Computed properties of IrCo2 (C2/m)

The starting structure is that of Co (Fm-3m), with 1/3 of the Co replaced by Ir in one ordered arrangement.

VASP relaxed the cell in PBE, with PBE PAW potentials (Co, Ir), a 450 eV cutoff, Gaussian smearing of 0.1 eV. That geometry also served for all-electron LDA (FLEUR). A copy was also relaxed with the machine-learned potential MACE-MPA-0.

Computing times, on virtual CPUs of a shared server
Method | k-points | One run
PBE (VASP) | 14×8×14 | not given
LDA (FLEUR) | 14×8×14 | 21 min on 8 CPUs
MACE-MPA-0 | n/a | under 1 s on 1 CPU
One run is the wall time to compute the 6-atom cell from scratch, at fixed geometry with those k-points, plus any analysis of its bands, orbitals and charges, which differs between methods.

The density of states is a broadened average over interpolated bands, and can be 20% or more from the value at the Fermi level itself. Bulk IrCo2 was computed with parallel spins. At its relaxed geometry under PBE, one antiparallel start ends about 120 meV per magnetic atom higher, and no other order was tried.

{"space_group": "C2/m (No. 12)", "abc_angstrom": [11.108, 2.628, 5.185], "angles": [90, 102.82, 90], "sites": [["Co", "2a", 0, 0, 0], ["Co", "2c", 0, 0, 0.5], ["Co", "4i", 0.6626, 0, 0.3363], ["Ir", "4i", 0.3366, 0, 0.1732]]}

At 0 K, MACE-MPA-0 finds no imaginary vibration in a supercell of 48 atoms. In PBE it is unstable against its elements.

Property | PBE | MACE-MPA-0 | LDA
Formation energy (eV/atom) | 0.046 | 0.053 | n/a
Spin moment per atom (μB) | 1.16 | n/a | 0.98
Volume per atom (Å³) | 12.30 | 12.39 | n/a
Bulk modulus (GPa) | n/a | 245 | n/a
Density of states at E_F (states/eV per atom) | 1.44 | n/a | 1.52

It has no band gap in PBE, and the states at the Fermi level are mainly Co d and Ir d.